Relaxed structures: Ge2N2O

In Ge2N2O, one Ge atom in 12 was replaced by Pt, Au or Pb. All runs used one cell of 30 atoms, in which the atoms and the lattice relaxed.

Ge2N2O (started in Cmc21), relaxed in r2SCAN+rVV10:
{"group": "Cm", "cell": {"a": 5.739, "b": 9.289, "c": 5.106, "beta": 90.0}, "sites": [["Ge", "4b", 0.1559, 0.1742, 0.0035], ["Ge", "4b", 0.3441, 0.3258, 0.5035], ["N", "4b", 0.1296, 0.2052, 0.6526], ["N", "4b", 0.3704, 0.2948, 0.1526], ["O", "2a", 0.2481, 0, 0.0889], ["O", "2a", 0.2518, 0.5, 0.5888]]}

Pt substituting for Ge in Ge2N2O (Cmc21), 1 in 12, relaxed in r2SCAN:
30
Lattice="-4.6318 2.9484 -4.9931 4.7704 2.7949 -5.2059 0.2096 -5.82 -5.1416" pbc="T T T"
Ge 1.918 -1.002 -12.822
Ge -1.359 -0.959 -12.733
O 0.289 -1.45 -12.344
Ge 3.271 -2.117 -10.303
Ge 1.903 0.803 -10.268
Ge -2.839 -2.006 -10.168
Ge -1.368 0.86 -10.201
O 0.28 1.314 -9.804
N 2.191 -0.848 -9.529
N -1.744 -0.746 -9.376
Ge 1.903 -1.01 -7.735
Ge 3.258 1.899 -7.688
Ge -1.42 -0.877 -7.583
Ge -2.845 2.01 -7.624
O 0.24 -1.309 -7.191
N 2.943 -2.297 -6.976
N 2.397 0.512 -6.906
N 2.789 3.523 -6.947
N -2.502 -2.161 -6.84
N -1.764 0.764 -6.801
N -2.612 3.617 -6.79
Pt 1.414 0.824 -5.196
Ge -1.634 0.971 -4.976
O 0.162 -4.438 -4.742
N 2.117 -0.86 -4.455
O -0.104 1.691 -4.354
N 2.723 2.092 -4.371
N -1.804 -0.715 -4.284
N -2.84 2.156 -4.275
O 0.153 -1.368 -2.193

Pt substituting for Ge in Ge2N2O (Cmc21), 1 in 12, relaxed in PBEsol (doubtful: it relaxed to a cell whose proportions differ from the given one's by over 8%):
30
Lattice="-4.6704 2.9706 -5.0305 4.7094 2.7863 -5.1689 0.1867 -5.8556 -5.1525" pbc="T T T"
Ge -1.445 -0.969 -12.762
Ge 1.819 -1.034 -12.807
O 0.188 -1.511 -12.335
Ge 3.197 -2.131 -10.282
Ge -2.9 -2.031 -10.201
Ge -1.439 0.846 -10.218
Ge 1.821 0.8 -10.249
O 0.2 1.332 -9.772
N 2.125 -0.847 -9.509
N -1.789 -0.777 -9.416
Ge 1.832 -1.051 -7.715
Ge 3.172 1.895 -7.656
Ge -2.911 2.005 -7.658
Ge -1.469 -0.901 -7.619
O 0.169 -1.427 -7.214
N 2.918 -2.316 -6.964
N -2.565 -2.173 -6.869
N 2.258 0.505 -6.88
N 2.746 3.541 -6.928
N -1.82 0.75 -6.841
N -2.689 3.625 -6.826
Pt 1.37 0.812 -5.145
Ge -1.666 0.982 -5.021
O 0.151 -4.445 -4.723
N 2.08 -0.888 -4.458
O -0.125 1.791 -4.474
N -1.807 -0.703 -4.301
N 2.651 2.126 -4.335
N -2.874 2.162 -4.297
O 0.119 -1.417 -2.17

Pt substituting for Ge in Ge2N2O (Cmc21), 1 in 12, relaxed in r2SCAN+rVV10:
30
Lattice="-4.6044 2.9298 -4.9694 4.7498 2.7702 -5.1925 0.219 -5.7791 -5.1247" pbc="T T T"
Ge 1.916 -1.009 -12.78
Ge -1.327 -0.964 -12.685
O 0.304 -1.499 -12.286
Ge 3.274 -2.097 -10.269
Ge 1.897 0.806 -10.234
Ge -1.341 0.872 -10.163
Ge -2.821 -1.979 -10.128
O 0.294 1.352 -9.745
N 2.159 -0.854 -9.51
N -1.7 -0.74 -9.348
Ge 1.89 -1.022 -7.716
Ge 3.261 1.872 -7.664
Ge -1.395 -0.878 -7.554
Ge -2.828 1.987 -7.596
O 0.246 -1.373 -7.157
N 2.978 -2.273 -6.966
N 2.343 0.515 -6.902
N 2.815 3.503 -6.933
N -2.513 -2.135 -6.823
N -1.708 0.771 -6.78
N -2.631 3.601 -6.772
Pt 1.392 0.836 -5.183
Ge -1.609 0.981 -4.952
O 0.171 -4.366 -4.698
N 2.087 -0.855 -4.452
N 2.742 2.061 -4.368
N -1.752 -0.712 -4.276
O -0.098 1.724 -4.312
N -2.849 2.136 -4.264
O 0.16 -1.42 -2.167

Pt substituting for Ge in Ge2N2O (Cmc21), 1 in 12, relaxed in HISS:
30
Lattice="-4.4834 2.9377 -4.8936 4.8917 2.8621 -5.3108 0.2745 -5.7708 -5.0891" pbc="T T T"
Ge 2.205 -0.866 -12.845
Ge -1.143 -0.881 -12.675
O 0.555 -1.18 -12.385
Ge 3.441 -2.098 -10.33
Ge 2.103 0.839 -10.313
Ge -1.212 0.899 -10.112
Ge -2.598 -1.959 -10.049
O 0.467 1.274 -9.892
N 2.385 -0.81 -9.563
N -1.569 -0.673 -9.237
Ge 2.109 -0.878 -7.784
Ge 3.449 2.004 -7.783
Ge -1.266 -0.776 -7.452
Ge -2.658 2.09 -7.535
N 2.91 -2.261 -6.974
O 0.471 -0.81 -7.009
N 2.692 0.602 -6.992
N 2.879 3.551 -7.004
N -2.255 -2.136 -6.732
N -1.662 0.82 -6.697
N -2.342 3.646 -6.684
Pt 1.562 0.796 -5.406
Ge -1.505 0.928 -4.887
O 0.222 -4.508 -4.743
N 2.73 2.075 -4.467
N 2.22 -0.761 -4.421
N -1.83 -0.724 -4.222
O 0.067 1.267 -4.204
N -2.608 2.189 -4.197
O 0.217 -1.234 -2.19

Au substituting for Ge in Ge2N2O (Cmc21), 1 in 12, spin-polarized, relaxed in r2SCAN:
30
Lattice="-4.5384 2.8867 -4.9976 4.8466 2.8959 -5.2744 0.1459 -5.8012 -5.1456" pbc="T T T"
Ge 2.005 -0.888 -12.903
Ge -1.269 -0.921 -12.794
O 0.39 -1.369 -12.397
Ge 3.35 -2.02 -10.38
Ge 1.933 0.878 -10.342
Ge -2.77 -1.995 -10.203
Ge -1.336 0.863 -10.216
O 0.305 1.373 -9.857
N 2.21 -0.791 -9.625
N -1.687 -0.742 -9.392
Ge 1.914 -0.937 -7.833
Ge 3.364 2.008 -7.789
Ge -1.389 -0.879 -7.585
Ge -2.773 2.006 -7.601
O 0.279 -1.341 -7.293
N 2.34 0.674 -7.11
N 2.939 -2.195 -7.007
N 2.919 3.613 -7.017
N -2.505 -2.145 -6.848
N -1.652 0.771 -6.791
N -2.455 3.627 -6.824
Au 1.454 0.916 -5.369
Ge -1.54 0.913 -4.952
O 0.145 -4.347 -4.784
N 2.969 2.147 -4.459
N 1.954 -0.908 -4.437
N -1.836 -0.764 -4.297
N -2.712 2.157 -4.281
O -0.028 1.376 -4.127
O 0.156 -1.354 -2.097

Au substituting for Ge in Ge2N2O (Cmc21), 1 in 12, spin-polarized, relaxed in PBEsol (doubtful: it relaxed to a cell whose proportions differ from the given one's by over 8%):
30
Lattice="-4.5303 2.8992 -5.003 4.8468 2.916 -5.284 0.1433 -5.8229 -5.1471" pbc="T T T"
Ge 2.008 -0.874 -12.925
Ge -1.272 -0.907 -12.819
O 0.391 -1.366 -12.405
Ge 3.346 -2.016 -10.395
Ge 1.93 0.896 -10.361
Ge -2.763 -2.002 -10.218
Ge -1.337 0.872 -10.228
O 0.303 1.403 -9.852
N 2.203 -0.778 -9.645
N -1.678 -0.743 -9.408
Ge 1.912 -0.921 -7.847
Ge 3.366 2.03 -7.801
Ge -1.386 -0.875 -7.595
Ge -2.772 2.016 -7.611
O 0.282 -1.364 -7.291
N 2.326 0.699 -7.116
N 2.942 -2.187 -7.022
N 2.934 3.649 -7.039
N -2.51 -2.144 -6.862
N -1.636 0.782 -6.804
N -2.449 3.648 -6.842
Au 1.477 0.903 -5.359
Ge -1.517 0.912 -4.961
O 0.144 -4.365 -4.756
N 2.939 2.17 -4.48
N 1.935 -0.914 -4.446
N -1.83 -0.768 -4.306
N -2.686 2.17 -4.294
O 0.002 1.334 -4.099
O 0.154 -1.373 -2.065

Au substituting for Ge in Ge2N2O (Cmc21), 1 in 12, spin-polarized, relaxed in r2SCAN+rVV10:
30
Lattice="-4.5125 2.8617 -4.9741 4.8339 2.8722 -5.2625 0.1512 -5.7614 -5.133" pbc="T T T"
Ge 2.006 -0.899 -12.864
Ge -1.237 -0.93 -12.748
O 0.408 -1.401 -12.326
Ge 3.356 -2.01 -10.35
Ge 1.933 0.871 -10.314
Ge -2.756 -1.973 -10.166
Ge -1.313 0.869 -10.182
O 0.32 1.391 -9.808
N 2.185 -0.805 -9.611
N -1.649 -0.741 -9.364
Ge 1.902 -0.947 -7.819
Ge 3.371 1.976 -7.769
Ge -1.366 -0.882 -7.558
Ge -2.756 1.983 -7.576
O 0.286 -1.387 -7.258
N 2.303 0.674 -7.109
N 2.966 -2.171 -6.999
N 2.945 3.586 -7.002
N -2.511 -2.125 -6.833
N -1.603 0.775 -6.772
N -2.464 3.606 -6.8
Au 1.434 0.924 -5.366
Ge -1.521 0.914 -4.931
O 0.146 -4.278 -4.751
N 2.999 2.108 -4.452
N 1.932 -0.896 -4.435
N -1.792 -0.771 -4.293
N -2.723 2.132 -4.269
O -0.021 1.398 -4.098
O 0.164 -1.394 -2.079

Au substituting for Ge in Ge2N2O (Cmc21), 1 in 12, spin-polarized, relaxed in HSE06:
30
Lattice="-4.541 2.9152 -4.9916 4.8575 2.9178 -5.2794 0.1567 -5.8278 -5.1314" pbc="T T T"
Ge 2.027 -0.867 -12.9
Ge -1.277 -0.905 -12.788
O 0.396 -1.32 -12.441
Ge 3.353 -2.009 -10.375
Ge 1.958 0.898 -10.332
Ge -2.75 -2.006 -10.192
Ge -1.327 0.857 -10.207
O 0.315 1.356 -9.867
N 2.263 -0.754 -9.595
N -1.696 -0.736 -9.376
Ge 1.951 -0.913 -7.807
Ge 3.364 2.038 -7.779
Ge -1.386 -0.868 -7.575
Ge -2.763 2.026 -7.594
O 0.298 -1.259 -7.282
N 2.432 0.666 -7.05
N 2.923 -2.221 -6.997
N 2.896 3.643 -7.018
N -2.472 -2.155 -6.827
N -1.673 0.774 -6.777
N -2.425 3.643 -6.82
Au 1.491 0.931 -5.352
Ge -1.538 0.919 -4.943
O 0.155 -4.424 -4.79
N 2.862 2.21 -4.455
N 1.971 -0.926 -4.44
N -1.864 -0.746 -4.274
N -2.681 2.184 -4.276
O -0.008 1.35 -4.144
O 0.16 -1.31 -2.113

Pb substituting for Ge in Ge2N2O (Cmc21), 1 in 12, relaxed in r2SCAN:
30
Lattice="-4.6945 2.9089 -5.1483 4.753 2.8984 -5.2075 0.0391 -5.8308 -5.1911" pbc="T T T"
Ge -1.516 -0.902 -12.868
Ge 1.727 -0.928 -12.929
O 0.11 -1.364 -12.385
Ge 3.223 -2 -10.395
Ge 1.727 0.845 -10.365
Ge -2.991 -2.032 -10.338
Ge -1.582 0.819 -10.301
O 0.078 1.325 -9.976
N 2.064 -0.805 -9.628
N -1.857 -0.83 -9.529
Ge 1.737 -0.965 -7.838
Ge 3.158 2.016 -7.838
Ge -1.579 -0.929 -7.72
Ge -2.991 1.978 -7.71
O 0.088 -1.347 -7.333
N 2.016 0.73 -7.24
N 2.752 3.595 -6.981
N -2.647 -2.205 -6.947
N 2.778 -2.197 -6.948
N -1.956 0.697 -6.923
N -2.637 3.62 -6.94
Pb 1.564 0.957 -5.226
Ge -1.783 0.904 -5.123
O 0.092 -4.287 -4.907
O -0.264 1.579 -4.548
N -1.943 -0.762 -4.413
N -2.927 2.133 -4.359
N 1.995 -0.914 -4.336
N 2.965 2.249 -4.32
O 0.033 -1.326 -2.144

Pb substituting for Ge in Ge2N2O (Cmc21), 1 in 12, relaxed in PBEsol (doubtful: it relaxed to a cell whose proportions differ from the given one's by over 8%):
30
Lattice="-4.7024 2.9132 -5.1543 4.7548 2.9026 -5.2079 0.0361 -5.8396 -5.1944" pbc="T T T"
Ge -1.521 -0.905 -12.881
Ge 1.719 -0.932 -12.937
O 0.103 -1.388 -12.377
Ge 3.224 -2.001 -10.402
Ge 1.718 0.85 -10.37
Ge -3.002 -2.033 -10.348
Ge -1.586 0.824 -10.311
O 0.071 1.354 -9.961
N 2.05 -0.809 -9.639
N -1.853 -0.834 -9.542
Ge 1.73 -0.968 -7.843
Ge 3.16 2.016 -7.843
Ge -1.581 -0.933 -7.728
Ge -3.005 1.979 -7.72
O 0.084 -1.377 -7.319
N 1.991 0.74 -7.253
N -2.665 -2.205 -6.958
N 2.789 -2.196 -6.958
N -2.653 3.628 -6.952
N 2.759 3.602 -6.989
N -1.951 0.701 -6.936
Pb 1.562 0.961 -5.229
Ge -1.779 0.909 -5.131
O 0.09 -4.273 -4.891
O -0.263 1.598 -4.54
N -1.933 -0.766 -4.426
N -2.938 2.134 -4.369
N 1.974 -0.92 -4.349
N 2.978 2.246 -4.33
O 0.029 -1.351 -2.121

Pb substituting for Ge in Ge2N2O (Cmc21), 1 in 12, relaxed in r2SCAN+rVV10:
30
Lattice="-4.6728 2.8896 -5.1269 4.733 2.8772 -5.1886 0.0416 -5.7917 -5.1719" pbc="T T T"
Ge 1.716 -0.933 -12.881
Ge -1.497 -0.907 -12.821
O 0.114 -1.403 -12.322
Ge 3.222 -1.979 -10.356
Ge -2.981 -2.009 -10.298
Ge -1.566 0.825 -10.261
Ge 1.715 0.847 -10.325
O 0.081 1.359 -9.916
N 2.033 -0.809 -9.601
N -1.818 -0.831 -9.499
Ge 1.724 -0.97 -7.809
Ge 3.155 1.99 -7.807
Ge -1.56 -0.932 -7.69
Ge -2.985 1.955 -7.682
O 0.091 -1.39 -7.288
N 1.972 0.734 -7.226
N 2.768 3.576 -6.963
N -2.662 -2.181 -6.928
N 2.799 -2.175 -6.932
N -1.912 0.702 -6.903
N -2.653 3.603 -6.922
Pb 1.544 0.965 -5.208
Ge -1.766 0.909 -5.101
O 0.096 -4.216 -4.87
O -0.265 1.613 -4.511
N -1.9 -0.763 -4.405
N 1.953 -0.916 -4.333
N -2.939 2.113 -4.349
N 2.985 2.221 -4.315
O 0.033 -1.365 -2.111

Pb substituting for Ge in Ge2N2O (Cmc21), 1 in 12, relaxed in HSE06:
30
Lattice="-4.7072 2.9167 -5.161 4.7588 2.9099 -5.2116 0.0321 -5.8485 -5.1986" pbc="T T T"
Ge -1.543 -0.896 -12.886
Ge 1.726 -0.923 -12.946
O 0.096 -1.326 -12.433
Ge -3.001 -2.046 -10.355
Ge 3.206 -2.008 -10.408
Ge 1.728 0.846 -10.379
Ge -1.601 0.815 -10.318
O 0.067 1.292 -10.018
N 2.082 -0.791 -9.629
N -1.901 -0.823 -9.536
Ge 1.738 -0.958 -7.846
Ge 3.146 2.031 -7.846
Ge -1.6 -0.926 -7.734
Ge -2.998 1.99 -7.72
O 0.078 -1.309 -7.371
N 2.048 0.722 -7.222
N -2.633 -2.221 -6.95
N 2.728 3.603 -6.981
N 2.745 -2.209 -6.945
N -1.999 0.687 -6.927
N -2.622 3.623 -6.942
Pb 1.594 0.945 -5.226
Ge -1.789 0.899 -5.134
O 0.081 -4.345 -4.934
O -0.245 1.527 -4.599
N -1.985 -0.756 -4.408
N -2.898 2.147 -4.359
N 2.033 -0.897 -4.326
N 2.92 2.274 -4.31
O 0.028 -1.289 -2.177

Pb substituting for Ge in Ge2N2O (Cmc21), 1 in 12, relaxed in HISS:
30
Lattice="-4.6876 2.9043 -5.1351 4.7403 2.8996 -5.1856 0.0307 -5.8249 -5.1721" pbc="T T T"
Ge 1.727 -0.912 -12.879
Ge -1.546 -0.886 -12.818
O 0.095 -1.279 -12.392
Ge 3.182 -2.005 -10.355
Ge -2.983 -2.044 -10.301
Ge -1.603 0.804 -10.265
Ge 1.728 0.837 -10.327
O 0.066 1.246 -9.994
N 2.094 -0.779 -9.571
N -1.919 -0.813 -9.479
Ge 1.738 -0.946 -7.803
Ge 3.124 2.03 -7.804
Ge -1.603 -0.917 -7.693
Ge -2.978 1.988 -7.677
O 0.076 -1.258 -7.358
N 2.075 0.709 -7.164
N -2.601 -2.218 -6.907
N 2.708 -2.206 -6.902
N -2.016 0.677 -6.884
N -2.589 3.603 -6.898
N 2.699 3.586 -6.94
Pb 1.603 0.931 -5.195
Ge -1.789 0.886 -5.107
O 0.077 -4.368 -4.932
O -0.235 1.475 -4.602
N -2.006 -0.748 -4.374
N 2.056 -0.88 -4.292
N -2.861 2.144 -4.328
N 2.876 2.275 -4.278
O 0.029 -1.24 -2.193
